Relaxed structures: Sn3ZnO4

In Sn3ZnO4, one O atom in 16 (next to 2 Zn) was replaced by F or Cl. All runs used one cell of 32 atoms, in which the atoms and the lattice relaxed.

F substituting for O (next to 2 Zn) in Sn3ZnO4 (Pmm2), 1 in 16, spin-polarized, relaxed in PBE+D3(BJ):
{"group": "Fmm2", "cell": {"a": 15.017, "b": 15.525, "c": 9.25}, "sites": [["F", "4a", 0, 0, 0.9592], ["O", "4a", 0, 0, 0.4885], ["O", "8b", 0.25, 0.25, 0.4934], ["O", "8c", 0, 0.2443, 0.4883], ["O", "8d", 0.2482, 0, 0.0001], ["O", "16e", 0.1209, 0.1244, 0.9969], ["O", "16e", 0.1288, 0.1234, 0.4998], ["Sn", "8d", 0.1237, 0, 0.6237], ["Sn", "8d", 0.1261, 0, 0.1189], ["Sn", "16e", 0.1236, 0.2479, 0.6192], ["Sn", "16e", 0.2484, 0.1248, 0.8715], ["Zn", "8c", 0, 0.1221, 0.4272], ["Zn", "8c", 0, 0.1375, 0.8998]]}

Cl substituting for O (next to 2 Zn) in Sn3ZnO4 (Pmm2), 1 in 16, spin-polarized, relaxed in PBE+D3(BJ):
{"group": "Fmm2", "cell": {"a": 15.338, "b": 15.419, "c": 9.911}, "sites": [["Cl", "4a", 0, 0, 0.1643], ["O", "4a", 0, 0, 0.498], ["O", "8b", 0.25, 0.25, 0.4989], ["O", "8c", 0, 0.2408, 0.0158], ["O", "8d", 0.2425, 0, 0.5012], ["O", "16e", 0.1226, 0.1302, 0.5191], ["O", "16e", 0.125, 0.1219, 0.9835], ["Sn", "8c", 0, 0.1333, 0.3988], ["Sn", "8c", 0, 0.1367, 0.867], ["Sn", "16e", 0.1259, 0.2433, 0.1256], ["Sn", "16e", 0.2422, 0.1267, 0.3856], ["Zn", "8d", 0.1208, 0, 0.5661], ["Zn", "8d", 0.1313, 0, 0.0435]]}
